Relaxed structures: Y2RuIr3Si4

In Y2RuIr3Si4, one Si atom in 12 (site 2 of 3) was replaced by Al, In or Sb. All runs used one cell of 30 atoms, in which the atoms and the lattice relaxed.

Y2RuIr3Si4 (C222), relaxed in r2SCAN (our DFT code):
{"group": "C222", "cell": {"a": 5.878, "b": 5.88, "c": 9.597}, "sites": [["Ir", "2b", 0, 0.5, 0], ["Ir", "4k", 0.25, 0.25, 0.6274], ["Ru", "2a", 0, 0, 0], ["Si", "2c", 0, 0.5, 0.5], ["Si", "2d", 0, 0, 0.5], ["Si", "4k", 0.25, 0.25, 0.8753], ["Y", "4k", 0.25, 0.25, 0.2506]]}

Y2RuIr3Si4 (C222), relaxed in PBEsol (our DFT code):
{"group": "C222", "cell": {"a": 5.846, "b": 5.85, "c": 9.567}, "sites": [["Ir", "2b", 0, 0.5, 0], ["Ir", "4k", 0.25, 0.25, 0.6275], ["Ru", "2a", 0, 0, 0], ["Si", "2c", 0, 0.5, 0.5], ["Si", "2d", 0, 0, 0.5], ["Si", "4k", 0.25, 0.25, 0.8746], ["Y", "4k", 0.25, 0.25, 0.2502]]}

Y2RuIr3Si4 (C222), relaxed in BEEF-vdW (VASP):
{"group": "C222", "cell": {"a": 5.915, "b": 5.918, "c": 9.627}, "sites": [["Ir", "2b", 0, 0.5, 0], ["Ir", "4k", 0.25, 0.25, 0.6273], ["Ru", "2a", 0, 0, 0], ["Si", "2c", 0, 0.5, 0.5], ["Si", "2d", 0, 0, 0.5], ["Si", "4k", 0.25, 0.25, 0.8748], ["Y", "4k", 0.25, 0.25, 0.2515]]}

Y2RuIr3Si4 (started in C222), relaxed in HSE06 (our DFT code):
{"group": "P-4m2", "cell": {"a": 4.155, "c": 9.515}, "sites": [["Ir", "1b", 0.5, 0.5, 0], ["Ir", "2g", 0, 0.5, 0.3727], ["Ru", "1a", 0, 0, 0], ["Si", "1c", 0.5, 0.5, 0.5], ["Si", "1d", 0, 0, 0.5], ["Si", "2g", 0, 0.5, 0.1237], ["Y", "2g", 0, 0.5, 0.7488]]}

Al substituting for Si (site 2 of 3) in Y2RuIr3Si4 (C222), 1 in 12, relaxed in r2SCAN (our DFT code):
{"group": "C222", "cell": {"a": 5.866, "b": 17.632, "c": 9.665}, "sites": [["Al", "2d", 0, 0, 0.5], ["Ir", "2b", 0, 0.5, 0], ["Ir", "4g", 0, 0.1669, 0], ["Ir", "4k", 0.25, 0.25, 0.3722], ["Ir", "8l", 0.2428, 0.4147, 0.6314], ["Ru", "2a", 0, 0, 0], ["Ru", "4g", 0, 0.3332, 0], ["Si", "2c", 0, 0.5, 0.5], ["Si", "4h", 0, 0.1645, 0.5], ["Si", "4h", 0, 0.3318, 0.5], ["Si", "4k", 0.25, 0.25, 0.125], ["Si", "8l", 0.2495, 0.0833, 0.8764], ["Y", "4k", 0.25, 0.25, 0.7503], ["Y", "8l", 0.2499, 0.4165, 0.2477]]}

Al substituting for Si (site 2 of 3) in Y2RuIr3Si4 (C222), 1 in 12, relaxed in PBEsol (our DFT code):
{"group": "C222", "cell": {"a": 5.836, "b": 17.539, "c": 9.636}, "sites": [["Al", "2d", 0, 0, 0.5], ["Ir", "2b", 0, 0.5, 0], ["Ir", "4g", 0, 0.1669, 0], ["Ir", "4k", 0.25, 0.25, 0.3721], ["Ir", "8l", 0.2424, 0.4147, 0.6316], ["Ru", "2a", 0, 0, 0], ["Ru", "4g", 0, 0.3332, 0], ["Si", "2c", 0, 0.5, 0.5], ["Si", "4h", 0, 0.1646, 0.5], ["Si", "4h", 0, 0.3319, 0.5], ["Si", "4k", 0.25, 0.25, 0.1257], ["Si", "8l", 0.2494, 0.0833, 0.8759], ["Y", "4k", 0.25, 0.25, 0.7506], ["Y", "8l", 0.25, 0.4165, 0.2474]]}

Al substituting for Si (site 2 of 3) in Y2RuIr3Si4 (C222), 1 in 12, relaxed in BEEF-vdW (VASP):
{"group": "C222", "cell": {"a": 5.903, "b": 17.741, "c": 9.702}, "sites": [["Al", "2d", 0, 0, 0.5], ["Ir", "2b", 0, 0.5, 0], ["Ir", "4g", 0, 0.1669, 0], ["Ir", "4k", 0.25, 0.25, 0.3724], ["Ir", "8l", 0.2426, 0.4148, 0.6315], ["Ru", "2a", 0, 0, 0], ["Ru", "4g", 0, 0.3332, 0], ["Si", "2c", 0, 0.5, 0.5], ["Si", "4h", 0, 0.1644, 0.5], ["Si", "4h", 0, 0.3319, 0.5], ["Si", "4k", 0.25, 0.25, 0.1257], ["Si", "8l", 0.2494, 0.0833, 0.8761], ["Y", "4k", 0.25, 0.25, 0.7495], ["Y", "8l", 0.2499, 0.0836, 0.2483]]}

Al substituting for Si (site 2 of 3) in Y2RuIr3Si4 (C222), 1 in 12, relaxed in HSE06 (our DFT code):
{"group": "C222", "cell": {"a": 5.862, "b": 17.622, "c": 9.59}, "sites": [["Al", "2d", 0, 0, 0.5], ["Ir", "2b", 0, 0.5, 0], ["Ir", "4g", 0, 0.1668, 0], ["Ir", "4k", 0.25, 0.25, 0.3718], ["Ir", "8l", 0.2432, 0.4147, 0.6311], ["Ru", "2a", 0, 0, 0], ["Ru", "4g", 0, 0.3334, 0], ["Si", "2c", 0, 0.5, 0.5], ["Si", "4h", 0, 0.1649, 0.5], ["Si", "4h", 0, 0.3316, 0.5], ["Si", "4k", 0.25, 0.25, 0.1237], ["Si", "8l", 0.2493, 0.0832, 0.8772], ["Y", "4k", 0.25, 0.25, 0.7499], ["Y", "8l", 0.2494, 0.4163, 0.248]]}

In substituting for Si (site 2 of 3) in Y2RuIr3Si4 (C222), 1 in 12, relaxed in r2SCAN (our DFT code):
{"group": "C222", "cell": {"a": 5.896, "b": 17.752, "c": 9.686}, "sites": [["In", "2d", 0, 0, 0.5], ["Ir", "2b", 0, 0.5, 0], ["Ir", "4g", 0, 0.1664, 0], ["Ir", "4k", 0.25, 0.25, 0.3678], ["Ir", "8l", 0.2281, 0.4095, 0.6328], ["Ru", "2a", 0, 0, 0], ["Ru", "4g", 0, 0.3336, 0], ["Si", "2c", 0, 0.5, 0.5], ["Si", "4h", 0, 0.1676, 0.5], ["Si", "4h", 0, 0.3263, 0.5], ["Si", "4k", 0.25, 0.25, 0.1218], ["Si", "8l", 0.2497, 0.4169, 0.8762], ["Y", "4k", 0.25, 0.25, 0.7543], ["Y", "8l", 0.2495, 0.4152, 0.2452]]}

In substituting for Si (site 2 of 3) in Y2RuIr3Si4 (C222), 1 in 12, relaxed in PBEsol (our DFT code):
{"group": "C222", "cell": {"a": 5.864, "b": 17.655, "c": 9.658}, "sites": [["In", "2d", 0, 0, 0.5], ["Ir", "2b", 0, 0.5, 0], ["Ir", "4g", 0, 0.1664, 0], ["Ir", "4k", 0.25, 0.25, 0.3677], ["Ir", "8l", 0.2281, 0.4095, 0.633], ["Ru", "2a", 0, 0, 0], ["Ru", "4g", 0, 0.3336, 0], ["Si", "2c", 0, 0.5, 0.5], ["Si", "4h", 0, 0.1673, 0.5], ["Si", "4h", 0, 0.3265, 0.5], ["Si", "4k", 0.25, 0.25, 0.1224], ["Si", "8l", 0.2497, 0.4169, 0.8758], ["Y", "4k", 0.25, 0.25, 0.7544], ["Y", "8l", 0.2499, 0.0846, 0.2454]]}

In substituting for Si (site 2 of 3) in Y2RuIr3Si4 (C222), 1 in 12, relaxed in BEEF-vdW (VASP):
{"group": "C222", "cell": {"a": 5.933, "b": 17.87, "c": 9.731}, "sites": [["In", "2d", 0, 0, 0.5], ["Ir", "2b", 0, 0.5, 0], ["Ir", "4g", 0, 0.1664, 0], ["Ir", "4k", 0.25, 0.25, 0.3672], ["Ir", "8l", 0.2269, 0.4091, 0.633], ["Ru", "2a", 0, 0, 0], ["Ru", "4g", 0, 0.3336, 0], ["Si", "2c", 0, 0.5, 0.5], ["Si", "4h", 0, 0.1676, 0.5], ["Si", "4h", 0, 0.3257, 0.5], ["Si", "4k", 0.25, 0.25, 0.1219], ["Si", "8l", 0.2498, 0.417, 0.8758], ["Y", "4k", 0.25, 0.25, 0.7537], ["Y", "8l", 0.2497, 0.0848, 0.2456]]}

In substituting for Si (site 2 of 3) in Y2RuIr3Si4 (C222), 1 in 12, relaxed in HSE06 (our DFT code):
{"group": "C222", "cell": {"a": 5.89, "b": 17.753, "c": 9.607}, "sites": [["In", "2d", 0, 0, 0.5], ["Ir", "2b", 0, 0.5, 0], ["Ir", "4g", 0, 0.1664, 0], ["Ir", "4k", 0.25, 0.25, 0.3675], ["Ir", "8l", 0.2274, 0.4095, 0.6324], ["Ru", "2a", 0, 0, 0], ["Ru", "4g", 0, 0.3336, 0], ["Si", "2c", 0, 0.5, 0.5], ["Si", "4h", 0, 0.1678, 0.5], ["Si", "4h", 0, 0.3259, 0.5], ["Si", "4k", 0.25, 0.25, 0.1206], ["Si", "8l", 0.2495, 0.4169, 0.877], ["Y", "4k", 0.25, 0.25, 0.7533], ["Y", "8l", 0.2498, 0.0851, 0.2454]]}

Sb substituting for Si (site 2 of 3) in Y2RuIr3Si4 (C222), 1 in 12, relaxed in r2SCAN (our DFT code):
{"group": "C222", "cell": {"a": 5.919, "b": 17.762, "c": 9.653}, "sites": [["Ir", "2b", 0, 0.5, 0], ["Ir", "4g", 0, 0.1664, 0], ["Ir", "4k", 0.25, 0.25, 0.3676], ["Ir", "8l", 0.2352, 0.4104, 0.6295], ["Ru", "2a", 0, 0, 0], ["Ru", "4g", 0, 0.3335, 0], ["Sb", "2d", 0, 0, 0.5], ["Si", "2c", 0, 0.5, 0.5], ["Si", "4h", 0, 0.1706, 0.5], ["Si", "4h", 0, 0.3275, 0.5], ["Si", "4k", 0.25, 0.25, 0.1217], ["Si", "8l", 0.2497, 0.4168, 0.8759], ["Y", "4k", 0.25, 0.25, 0.7528], ["Y", "8l", 0.2464, 0.4148, 0.2465]]}

Sb substituting for Si (site 2 of 3) in Y2RuIr3Si4 (C222), 1 in 12, relaxed in PBEsol (our DFT code):
{"group": "C222", "cell": {"a": 5.885, "b": 17.673, "c": 9.622}, "sites": [["Ir", "2b", 0, 0.5, 0], ["Ir", "4g", 0, 0.1664, 0], ["Ir", "4k", 0.25, 0.25, 0.3675], ["Ir", "8l", 0.2348, 0.4105, 0.6299], ["Ru", "2a", 0, 0, 0], ["Ru", "4g", 0, 0.3335, 0], ["Sb", "2d", 0, 0, 0.5], ["Si", "2c", 0, 0.5, 0.5], ["Si", "4h", 0, 0.1702, 0.5], ["Si", "4h", 0, 0.3276, 0.5], ["Si", "4k", 0.25, 0.25, 0.1222], ["Si", "8l", 0.2497, 0.4168, 0.8754], ["Y", "4k", 0.25, 0.25, 0.753], ["Y", "8l", 0.2471, 0.4149, 0.2464]]}

Sb substituting for Si (site 2 of 3) in Y2RuIr3Si4 (C222), 1 in 12, relaxed in BEEF-vdW (VASP):
{"group": "C222", "cell": {"a": 5.956, "b": 17.878, "c": 9.69}, "sites": [["Ir", "2b", 0, 0.5, 0], ["Ir", "4g", 0, 0.1664, 0], ["Ir", "4k", 0.25, 0.25, 0.3673], ["Ir", "8l", 0.2346, 0.4102, 0.6297], ["Ru", "2a", 0, 0, 0], ["Ru", "4g", 0, 0.3335, 0], ["Sb", "2d", 0, 0, 0.5], ["Si", "2c", 0, 0.5, 0.5], ["Si", "4h", 0, 0.1705, 0.5], ["Si", "4h", 0, 0.3272, 0.5], ["Si", "4k", 0.25, 0.25, 0.1219], ["Si", "8l", 0.2498, 0.4169, 0.8755], ["Y", "4k", 0.25, 0.25, 0.752], ["Y", "8l", 0.2469, 0.4148, 0.2472]]}

Sb substituting for Si (site 2 of 3) in Y2RuIr3Si4 (C222), 1 in 12, relaxed in HSE06 (our DFT code):
{"group": "C222", "cell": {"a": 5.918, "b": 17.737, "c": 9.573}, "sites": [["Ir", "2b", 0, 0.5, 0], ["Ir", "4g", 0, 0.1665, 0], ["Ir", "4k", 0.25, 0.25, 0.3679], ["Ir", "8l", 0.2363, 0.4107, 0.6295], ["Ru", "2a", 0, 0, 0], ["Ru", "4g", 0, 0.3334, 0], ["Sb", "2d", 0, 0, 0.5], ["Si", "2c", 0, 0.5, 0.5], ["Si", "4h", 0, 0.1705, 0.5], ["Si", "4h", 0, 0.3279, 0.5], ["Si", "4k", 0.25, 0.25, 0.1208], ["Si", "8l", 0.2497, 0.4167, 0.877], ["Y", "4k", 0.25, 0.25, 0.7515], ["Y", "8l", 0.2464, 0.4147, 0.2471]]}
